Crystal record: Ba2SbZnN (P4/mmm)

This crystal was modelled from Ba2IrZnN (P4/mmm) by replacing Ir by Sb.

How was it computed?
Structure relaxed by PBEsol in our DFT code. Also run on that structure: the hybrid HSE06 (VASP). Relaxed separately: the machine-learned potential SevenNet-l3i5 and r2SCAN (GPAW).

Computing times, on virtual CPUs of a shared AMD EPYC server
Method | k-points | One run
PBEsol (our DFT code) | 6×6×10 | 30 s on 1 CPU
r2SCAN (GPAW) | 6×6×10 | not given
HSE06 (VASP) | 6×6×8 | not given
HISS (our DFT code) | 5×5×8 | 54 s on 2 CPUs
SevenNet-l3i5 | n/a | under 1 s on 1 CPU
One run is the wall time to compute the 5-atom cell from scratch, at fixed geometry with those k-points, plus any analysis of its bands, orbitals and charges, which differs between methods. HSE06 (VASP) takes its exact exchange from every second k-point along each axis.

The cell's proportions changed by 24% as it relaxed. A machine-learned potential finds that this structure, once disturbed, distorts and gains at least 9 meV per atom. PBEsol: This metal's phonons change too much with the k-mesh or smearing to give. HSE06 tends to make a metal's bands too wide and its moments too large, so a GGA is often nearer to measurement. The density of states is a broadened average over interpolated bands, and can be 20% or more from the value at the Fermi level itself.

Where are the atoms?
The crystal is tetragonal (P4/mmm). Its primitive cell in fractional coordinates:
a, b, c = 5.523, 5.523, 4.503 Å; α, β, γ = 90°, 90°, 90°
N 0 0 0.5
Zn 0.5 0.5 0
Ba 0 0.5 0.5
Ba 0.5 0 0.5
Sb 0 0 0

What does the calculation predict?
Formation energy (eV/atom): PBEsol gives −0.334, SevenNet-l3i5 gives −0.344, r2SCAN gives −0.347
Volume per atom (Å³): PBEsol gives 27.47, SevenNet-l3i5 gives 30.84, r2SCAN gives 28.97
Bulk modulus (GPa): PBEsol gives 45, SevenNet-l3i5 gives 36
Density of states at E_F (states/eV per atom): PBEsol gives 0.54, HSE06 gives 0.33, r2SCAN gives 0.51
Shear modulus (GPa): PBEsol gives 26, SevenNet-l3i5 gives 16
Debye temperature from elasticity (K): PBEsol gives 234, SevenNet-l3i5 gives 187

It has no band gap in PBEsol. It has none in HSE06 or HISS either. Local-orbital LDA in the program SIESTA disagrees on the formation energy, giving −0.469 eV/atom.

What is known of its stability?
At 0 K, PBEsol finds it unstable, with imaginary vibration at the zone centre (down to 31i cm⁻¹).